Orthorhombic LuZn2Ga from first principles

LuZn2Ga was modelled from YZn2Al (Cmcm) by replacing Al by Ga, then replacing Y by Lu.

The geometry is from r2SCAN (VASP, 500 eV cutoff) under symmetry constraints. Values from PBEsol (VASP) and the machine-learned potential PET-OMat-S follow a separate relaxation.

Computing times, on virtual CPUs of a shared Intel Xeon server
Method | k-points | One run
r2SCAN (VASP) | 9×9×5 | not given
r2SCAN (GPAW) | 9×9×5 | 5.7 min on 8 CPUs
PBEsol (VASP) | 9×9×5 | not given
mBEEF (VASP) | 9×9×5 | not given
PET-OMat-S | n/a | under 1 s on 1 CPU
One run is the wall time to compute the 8-atom cell from scratch, at fixed geometry with those k-points, plus any analysis of its bands, orbitals and charges, which differs between methods.

The density of states is a broadened average over interpolated bands, and can be 20% or more from the value at the Fermi level itself.

The crystal is orthorhombic (Cmcm). Its primitive cell in POSCAR format:
LuZn2Ga
1.0
2.1364 -5.0073 0
2.1364 5.0073 0
0 0 6.5101
Ga Zn Lu
2 4 2
Direct
0.2026 0.7974 0.25
0.7974 0.2026 0.75
0.6196 0.3804 0.0558
0.3804 0.6196 0.9442
0.3804 0.6196 0.5558
0.6196 0.3804 0.4442
0.9095 0.0905 0.25
0.0905 0.9095 0.75

At 0 K, PET-OMat-S finds no imaginary vibration in a supercell of 64 atoms.

Property | Method and value
Formation energy (eV/atom) | r2SCAN gives −0.458, PBEsol gives −0.426, PET-OMat-S gives −0.417
Volume per atom (Å³) | r2SCAN gives 17.41, PBEsol gives 17.05, PET-OMat-S gives 17.94
Bulk modulus (GPa) | PET-OMat-S gives 78
Density of states at E_F (states/eV per atom) | r2SCAN gives 0.25, PBEsol gives 0.28

It has no band gap in r2SCAN, and the states at the Fermi level are mainly Lu d and Zn p.